Relaxed structures: Zn6GaAl3O12

Biaxial strain was applied to Zn6GaAl3O12 in the (001) plane. Positive strain is tensile. Indices refer to the conventional cell of the ordered crystal (Cm). The atoms and the rest of the lattice relaxed, so that the only stress is the imposed one.

Zn6GaAl3O12 (Cm), relaxed in r2SCAN (VASP):
{"group": "Cm", "cell": {"a": 27.744, "b": 3.129, "c": 5.416, "beta": 93.73}, "sites": [["Al", "2a", 0.0025, 0.5, 0.5011], ["Al", "2a", 0.0026, 0, 0.0011], ["Al", "2a", 0.2037, 0.5, 0.5665], ["Ga", "2a", 0.2038, 0, 0.07], ["O", "2a", 0.035, 0, 0.3457], ["O", "2a", 0.0351, 0.5, 0.8446], ["O", "2a", 0.1316, 0, 0.0452], ["O", "2a", 0.1338, 0.5, 0.5428], ["O", "2a", 0.2035, 0, 0.412], ["O", "2a", 0.2035, 0.5, 0.8915], ["O", "2a", 0.2733, 0.5, 0.589], ["O", "2a", 0.2756, 0, 0.093], ["O", "2a", 0.372, 0.5, 0.9565], ["O", "2a", 0.3721, 0, 0.458], ["O", "2a", 0.4697, 0, 0.1568], ["O", "2a", 0.4698, 0.5, 0.657], ["Zn", "2a", 0.1064, 0, 0.3716], ["Zn", "2a", 0.1066, 0.5, 0.8661], ["Zn", "2a", 0.301, 0.5, 0.9301], ["Zn", "2a", 0.3011, 0, 0.4367], ["Zn", "2a", 0.3983, 0, 0.1324], ["Zn", "2a", 0.3988, 0.5, 0.6326]]}

Zn6GaAl3O12 (Cm), relaxed in PBEsol (VASP):
{"group": "Cm", "cell": {"a": 27.714, "b": 3.132, "c": 5.426, "beta": 93.74}, "sites": [["Al", "2a", 0.2962, 0, 0.4335], ["Al", "2a", 0.4975, 0.5, 0.9992], ["Al", "2a", 0.4976, 0, 0.499], ["Ga", "2a", 0.2962, 0.5, 0.9302], ["O", "2a", 0.0303, 0, 0.3433], ["O", "2a", 0.0303, 0.5, 0.8435], ["O", "2a", 0.1278, 0.5, 0.5421], ["O", "2a", 0.1278, 0, 0.0432], ["O", "2a", 0.2241, 0.5, 0.9069], ["O", "2a", 0.2264, 0, 0.4105], ["O", "2a", 0.2965, 0.5, 0.5893], ["O", "2a", 0.2965, 0, 0.1075], ["O", "2a", 0.3664, 0, 0.4571], ["O", "2a", 0.3686, 0.5, 0.9549], ["O", "2a", 0.465, 0, 0.1556], ["O", "2a", 0.465, 0.5, 0.6543], ["Zn", "2a", 0.1013, 0, 0.3671], ["Zn", "2a", 0.1016, 0.5, 0.8672], ["Zn", "2a", 0.1987, 0.5, 0.5635], ["Zn", "2a", 0.1988, 0, 0.0695], ["Zn", "2a", 0.3936, 0, 0.1342], ["Zn", "2a", 0.3937, 0.5, 0.6284]]}

Zn6GaAl3O12 (Cm), -1% biaxial strain in the (001) plane, relaxed in r2SCAN (VASP):
{"group": "Cm", "cell": {"a": 27.467, "b": 3.098, "c": 5.479, "beta": 93.37}, "sites": [["Al", "2a", 0.0024, 0.5, 0.5011], ["Al", "2a", 0.0026, 0, 0.0011], ["Al", "2a", 0.2037, 0.5, 0.5677], ["Ga", "2a", 0.2038, 0, 0.0714], ["O", "2a", 0.0349, 0, 0.3473], ["O", "2a", 0.0351, 0.5, 0.8464], ["O", "2a", 0.1315, 0, 0.051], ["O", "2a", 0.1336, 0.5, 0.5483], ["O", "2a", 0.2036, 0, 0.4101], ["O", "2a", 0.2036, 0.5, 0.8896], ["O", "2a", 0.2736, 0.5, 0.5903], ["O", "2a", 0.2759, 0, 0.0948], ["O", "2a", 0.3721, 0.5, 0.9521], ["O", "2a", 0.3724, 0, 0.4536], ["O", "2a", 0.4697, 0, 0.155], ["O", "2a", 0.4699, 0.5, 0.6555], ["Zn", "2a", 0.1065, 0, 0.3744], ["Zn", "2a", 0.1068, 0.5, 0.8688], ["Zn", "2a", 0.3007, 0.5, 0.9264], ["Zn", "2a", 0.3012, 0, 0.4333], ["Zn", "2a", 0.398, 0, 0.1306], ["Zn", "2a", 0.3986, 0.5, 0.6312]]}

Zn6GaAl3O12 (Cm), -1% biaxial strain in the (001) plane, relaxed in PBEsol (VASP):
{"group": "Cm", "cell": {"a": 27.437, "b": 3.101, "c": 5.49, "beta": 93.36}, "sites": [["Al", "2a", 0.0024, 0.5, 0.5014], ["Al", "2a", 0.0025, 0, 0.0013], ["Al", "2a", 0.2038, 0.5, 0.5676], ["Ga", "2a", 0.2038, 0, 0.0709], ["O", "2a", 0.0349, 0, 0.3476], ["O", "2a", 0.035, 0.5, 0.8463], ["O", "2a", 0.1313, 0, 0.0509], ["O", "2a", 0.1335, 0.5, 0.5487], ["O", "2a", 0.2036, 0.5, 0.8904], ["O", "2a", 0.2036, 0, 0.4085], ["O", "2a", 0.2738, 0.5, 0.591], ["O", "2a", 0.2761, 0, 0.0945], ["O", "2a", 0.3723, 0.5, 0.9521], ["O", "2a", 0.3724, 0, 0.4532], ["O", "2a", 0.4697, 0, 0.1555], ["O", "2a", 0.4697, 0.5, 0.6557], ["Zn", "2a", 0.1064, 0, 0.3745], ["Zn", "2a", 0.1066, 0.5, 0.8687], ["Zn", "2a", 0.301, 0.5, 0.9268], ["Zn", "2a", 0.3012, 0, 0.4327], ["Zn", "2a", 0.3981, 0, 0.1306], ["Zn", "2a", 0.3984, 0.5, 0.6308]]}

Zn6GaAl3O12 (Cm), +1% biaxial strain in the (001) plane, relaxed in r2SCAN (VASP):
{"group": "Cm", "cell": {"a": 28.022, "b": 3.16, "c": 5.358, "beta": 94.11}, "sites": [["Al", "2a", 0.0025, 0.5, 0.5003], ["Al", "2a", 0.0026, 0, 0.0001], ["Al", "2a", 0.2037, 0.5, 0.5658], ["Ga", "2a", 0.204, 0, 0.0693], ["O", "2a", 0.035, 0, 0.3436], ["O", "2a", 0.035, 0.5, 0.8425], ["O", "2a", 0.1318, 0, 0.0399], ["O", "2a", 0.1338, 0.5, 0.5377], ["O", "2a", 0.2034, 0, 0.4145], ["O", "2a", 0.2035, 0.5, 0.8941], ["O", "2a", 0.2732, 0.5, 0.588], ["O", "2a", 0.2756, 0, 0.0921], ["O", "2a", 0.372, 0.5, 0.9603], ["O", "2a", 0.372, 0, 0.4616], ["O", "2a", 0.4696, 0, 0.1574], ["O", "2a", 0.4697, 0.5, 0.6575], ["Zn", "2a", 0.1062, 0, 0.3689], ["Zn", "2a", 0.1064, 0.5, 0.864], ["Zn", "2a", 0.3013, 0.5, 0.9345], ["Zn", "2a", 0.3014, 0, 0.4406], ["Zn", "2a", 0.3986, 0, 0.1336], ["Zn", "2a", 0.3989, 0.5, 0.6336]]}

Zn6GaAl3O12 (Cm), +1% biaxial strain in the (001) plane, relaxed in PBEsol (VASP):
{"group": "Cm", "cell": {"a": 27.991, "b": 3.164, "c": 5.367, "beta": 94.12}, "sites": [["Al", "2a", 0.0024, 0.5, 0.5002], ["Al", "2a", 0.0026, 0, 0], ["Al", "2a", 0.2038, 0.5, 0.5657], ["Ga", "2a", 0.2039, 0, 0.069], ["O", "2a", 0.035, 0.5, 0.8426], ["O", "2a", 0.035, 0, 0.3439], ["O", "2a", 0.1315, 0, 0.0394], ["O", "2a", 0.1338, 0.5, 0.5373], ["O", "2a", 0.2035, 0.5, 0.8948], ["O", "2a", 0.2035, 0, 0.4132], ["O", "2a", 0.2734, 0.5, 0.5881], ["O", "2a", 0.2757, 0, 0.0919], ["O", "2a", 0.3721, 0, 0.4626], ["O", "2a", 0.3721, 0.5, 0.9614], ["O", "2a", 0.4696, 0, 0.1569], ["O", "2a", 0.4696, 0.5, 0.657], ["Zn", "2a", 0.1062, 0, 0.3687], ["Zn", "2a", 0.1063, 0.5, 0.8629], ["Zn", "2a", 0.3013, 0.5, 0.9342], ["Zn", "2a", 0.3014, 0, 0.4404], ["Zn", "2a", 0.3986, 0, 0.1349], ["Zn", "2a", 0.3989, 0.5, 0.6349]]}

Zn6GaAl3O12 (Cm), +2% biaxial strain in the (001) plane, relaxed in r2SCAN (VASP):
{"group": "Cm", "cell": {"a": 28.3, "b": 3.192, "c": 5.303, "beta": 94.52}, "sites": [["Al", "2a", 0.0025, 0.5, 0.499], ["Al", "2a", 0.0026, 0, 0.999], ["Al", "2a", 0.2037, 0.5, 0.5656], ["Ga", "2a", 0.2041, 0, 0.0691], ["O", "2a", 0.035, 0.5, 0.8404], ["O", "2a", 0.035, 0, 0.3415], ["O", "2a", 0.1319, 0, 0.0345], ["O", "2a", 0.134, 0.5, 0.5325], ["O", "2a", 0.2034, 0, 0.4176], ["O", "2a", 0.2035, 0.5, 0.8969], ["O", "2a", 0.273, 0.5, 0.5873], ["O", "2a", 0.2755, 0, 0.0915], ["O", "2a", 0.3718, 0, 0.4653], ["O", "2a", 0.3719, 0.5, 0.9638], ["O", "2a", 0.4696, 0, 0.1576], ["O", "2a", 0.4696, 0.5, 0.6576], ["Zn", "2a", 0.1062, 0, 0.3664], ["Zn", "2a", 0.1063, 0.5, 0.8611], ["Zn", "2a", 0.3014, 0, 0.4455], ["Zn", "2a", 0.3015, 0.5, 0.9386], ["Zn", "2a", 0.3986, 0, 0.1347], ["Zn", "2a", 0.399, 0.5, 0.6345]]}

Zn6GaAl3O12 (Cm), +2% biaxial strain in the (001) plane, relaxed in PBEsol (VASP):
{"group": "Cm", "cell": {"a": 28.269, "b": 3.195, "c": 5.313, "beta": 94.5}, "sites": [["Al", "2a", 0.0025, 0.5, 0.4993], ["Al", "2a", 0.0026, 0, 0.9991], ["Al", "2a", 0.2038, 0.5, 0.5649], ["Ga", "2a", 0.2039, 0, 0.0684], ["O", "2a", 0.035, 0.5, 0.841], ["O", "2a", 0.0351, 0, 0.3423], ["O", "2a", 0.1316, 0, 0.0338], ["O", "2a", 0.1339, 0.5, 0.5319], ["O", "2a", 0.2034, 0, 0.4158], ["O", "2a", 0.2035, 0.5, 0.8973], ["O", "2a", 0.2732, 0.5, 0.5866], ["O", "2a", 0.2756, 0, 0.0904], ["O", "2a", 0.3719, 0, 0.4671], ["O", "2a", 0.372, 0.5, 0.9659], ["O", "2a", 0.4696, 0, 0.1572], ["O", "2a", 0.4696, 0.5, 0.6573], ["Zn", "2a", 0.1061, 0, 0.3659], ["Zn", "2a", 0.1061, 0.5, 0.8602], ["Zn", "2a", 0.3014, 0, 0.4439], ["Zn", "2a", 0.3015, 0.5, 0.9378], ["Zn", "2a", 0.3988, 0, 0.137], ["Zn", "2a", 0.399, 0.5, 0.6369]]}

Zn6GaAl3O12 (Cm), +2% biaxial strain in the (001) plane, other dimensions held, relaxed in r2SCAN (VASP):
{"group": "Cm", "cell": {"a": 28.3, "b": 3.192, "c": 5.416, "beta": 93.81}, "sites": [["Al", "2a", 0.0025, 0.5, 0.5018], ["Al", "2a", 0.0026, 0, 0.0016], ["Al", "2a", 0.2037, 0.5, 0.5649], ["Ga", "2a", 0.204, 0, 0.0679], ["O", "2a", 0.035, 0.5, 0.8427], ["O", "2a", 0.035, 0, 0.3439], ["O", "2a", 0.1319, 0, 0.0399], ["O", "2a", 0.1339, 0.5, 0.5379], ["O", "2a", 0.2036, 0.5, 0.8927], ["O", "2a", 0.2036, 0, 0.4131], ["O", "2a", 0.2733, 0.5, 0.5869], ["O", "2a", 0.2755, 0, 0.0902], ["O", "2a", 0.3719, 0, 0.4626], ["O", "2a", 0.372, 0.5, 0.9616], ["O", "2a", 0.4697, 0.5, 0.66], ["O", "2a", 0.4697, 0, 0.16], ["Zn", "2a", 0.1065, 0, 0.3691], ["Zn", "2a", 0.1066, 0.5, 0.8646], ["Zn", "2a", 0.301, 0, 0.4379], ["Zn", "2a", 0.3011, 0.5, 0.9321], ["Zn", "2a", 0.3984, 0, 0.1344], ["Zn", "2a", 0.3986, 0.5, 0.6341]]}

Zn6GaAl3O12 (Cm), +2% biaxial strain in the (001) plane, other dimensions held, relaxed in PBEsol (VASP):
{"group": "Cm", "cell": {"a": 28.268, "b": 3.195, "c": 5.426, "beta": 93.81}, "sites": [["Al", "2a", 0.0025, 0.5, 0.5007], ["Al", "2a", 0.0026, 0, 0.0006], ["Al", "2a", 0.2038, 0.5, 0.5656], ["Ga", "2a", 0.2038, 0, 0.0687], ["O", "2a", 0.035, 0.5, 0.8421], ["O", "2a", 0.035, 0, 0.3434], ["O", "2a", 0.1316, 0, 0.0404], ["O", "2a", 0.1338, 0.5, 0.5385], ["O", "2a", 0.2035, 0.5, 0.8943], ["O", "2a", 0.2035, 0, 0.4127], ["O", "2a", 0.2734, 0.5, 0.5874], ["O", "2a", 0.2757, 0, 0.0907], ["O", "2a", 0.372, 0, 0.4624], ["O", "2a", 0.3721, 0.5, 0.9613], ["O", "2a", 0.4697, 0.5, 0.6586], ["O", "2a", 0.4697, 0, 0.1586], ["Zn", "2a", 0.1064, 0, 0.3699], ["Zn", "2a", 0.1064, 0.5, 0.8646], ["Zn", "2a", 0.3011, 0, 0.4381], ["Zn", "2a", 0.3011, 0.5, 0.9325], ["Zn", "2a", 0.3985, 0, 0.1344], ["Zn", "2a", 0.3987, 0.5, 0.6343]]}
